Relaxed structures: Zr2MoGe6

Films of Zr2MoGe6 with (001) faces were cut to different thicknesses. Each has the bulk's composition, and bare surfaces. Indices refer to the conventional cell of the ordered crystal (C222). On the hexagonal axes of the simpler crystal in which Zr and Mo aren't told apart, (001) is of the type {0001}. The in-plane lattice was held at the bulk's, and all atoms relaxed.

The (001) surface of Zr2MoGe6 (C222), 6.9 Å film, relaxed in r2SCAN:
9
Lattice="5.0279 0 0 -2.5139 4.4058 0 0 0 17.6113" pbc="T T F"
Ge 3.861 0.753 6.535
Zr 1.257 2.203 6.512
Ge -1.347 3.653 6.535
Mo 0 0 8.806
Ge 2.514 1.409 8.806
Ge 0 2.997 8.806
Ge 1.167 0.753 11.077
Zr -1.257 2.203 11.099
Ge 1.347 3.653 11.077

The (001) surface of Zr2MoGe6 (C222), 6.9 Å film, relaxed in PBEsol:
9
Lattice="4.9891 0 0 -2.4945 4.3606 0 0 0 17.6113" pbc="T T F"
Ge 3.814 0.736 6.543
Zr 1.247 2.18 6.515
Ge -1.32 3.625 6.543
Mo 0 0 8.806
Ge 2.495 1.411 8.806
Ge 0 2.949 8.806
Ge 1.175 0.736 11.069
Zr -1.247 2.18 11.096
Ge 1.32 3.625 11.069

The (001) surface of Zr2MoGe6 (C222), 13.7 Å film, relaxed in r2SCAN:
18
Lattice="5.0279 0 0 -2.5139 4.4058 0 0 0 24.4753" pbc="T T F"
Ge 3.874 0.713 6.522
Zr 1.257 2.203 6.463
Ge -1.36 3.693 6.522
Ge 2.513 1.439 8.738
Ge 0.001 2.966 8.738
Mo 0 0 8.868
Ge 1.297 0.713 11.038
Ge 1.217 3.693 11.038
Zr -1.257 2.203 11.07
Ge 3.731 0.713 13.437
Zr 1.257 2.203 13.406
Ge -1.217 3.693 13.437
Mo 0 0 15.608
Ge 2.515 1.439 15.738
Ge -0.001 2.966 15.738
Ge 1.154 0.713 17.953
Zr -1.257 2.203 18.012
Ge 1.36 3.693 17.953

The (001) surface of Zr2MoGe6 (C222), 13.7 Å film, relaxed in PBEsol:
18
Lattice="4.9891 0 0 -2.4945 4.3606 0 0 0 24.4753" pbc="T T F"
Ge 3.824 0.706 6.546
Zr 1.247 2.18 6.484
Ge -1.329 3.654 6.546
Ge 2.491 1.435 8.758
Ge 0.003 2.926 8.758
Mo 0 0 8.874
Ge 1.279 0.708 11.047
Ge 1.215 3.652 11.047
Zr -1.247 2.18 11.078
Ge 3.71 0.708 13.428
Zr 1.247 2.18 13.397
Ge -1.215 3.652 13.428
Mo 0 0 15.601
Ge 2.498 1.435 15.717
Ge -0.003 2.926 15.717
Ge 1.165 0.706 17.929
Ge 1.329 3.654 17.929
Zr -1.247 2.18 17.992

The (001) surface of Zr2MoGe6 (C222), 20.6 Å film, relaxed in r2SCAN:
27
Lattice="5.0279 0 0 -2.5139 4.4058 0 0 0 31.3392" pbc="T T F"
Ge 3.873 0.714 6.506
Zr 1.257 2.203 6.45
Ge -1.359 3.692 6.506
Ge 2.519 1.44 8.722
Ge -0.005 2.966 8.722
Mo 0 0 8.846
Ge 1.3 0.713 11.008
Ge 1.213 3.693 11.008
Zr -1.257 2.203 11.063
Ge 3.734 0.694 13.427
Zr 1.257 2.203 13.361
Ge -1.22 3.712 13.427
Mo 0 0 15.67
Ge 2.514 1.47 15.67
Ge 0 2.935 15.67
Ge 1.294 0.694 17.913
Ge 1.22 3.712 17.913
Zr -1.257 2.203 17.979
Ge 3.727 0.713 20.331
Zr 1.257 2.203 20.276
Ge -1.213 3.693 20.331
Mo 0 0 22.493
Ge 2.509 1.44 22.617
Ge 0.005 2.966 22.617
Ge 1.155 0.714 24.833
Ge 1.359 3.692 24.833
Zr -1.257 2.203 24.889

The (001) surface of Zr2MoGe6 (C222), 20.6 Å film, relaxed in PBEsol:
27
Lattice="4.9891 0 0 -2.4945 4.3606 0 0 0 31.3392" pbc="T T F"
Ge 3.823 0.708 6.545
Zr 1.247 2.18 6.484
Ge -1.329 3.653 6.545
Ge 2.495 1.436 8.756
Ge 0 2.925 8.756
Mo 0 0 8.869
Ge 1.283 0.709 11.033
Ge 1.212 3.652 11.033
Zr -1.247 2.18 11.083
Ge 3.713 0.693 13.431
Zr 1.247 2.18 13.369
Ge -1.219 3.667 13.431
Mo 0 0 15.67
Ge 2.495 1.457 15.67
Ge 0 2.904 15.67
Ge 1.276 0.693 17.908
Ge 1.219 3.667 17.908
Zr -1.247 2.18 17.97
Ge 3.707 0.709 20.306
Zr 1.247 2.18 20.256
Ge -1.212 3.652 20.306
Mo 0 0 22.47
Ge 2.494 1.436 22.584
Ge 0 2.925 22.584
Ge 1.166 0.708 24.795
Ge 1.329 3.653 24.795
Zr -1.247 2.18 24.855
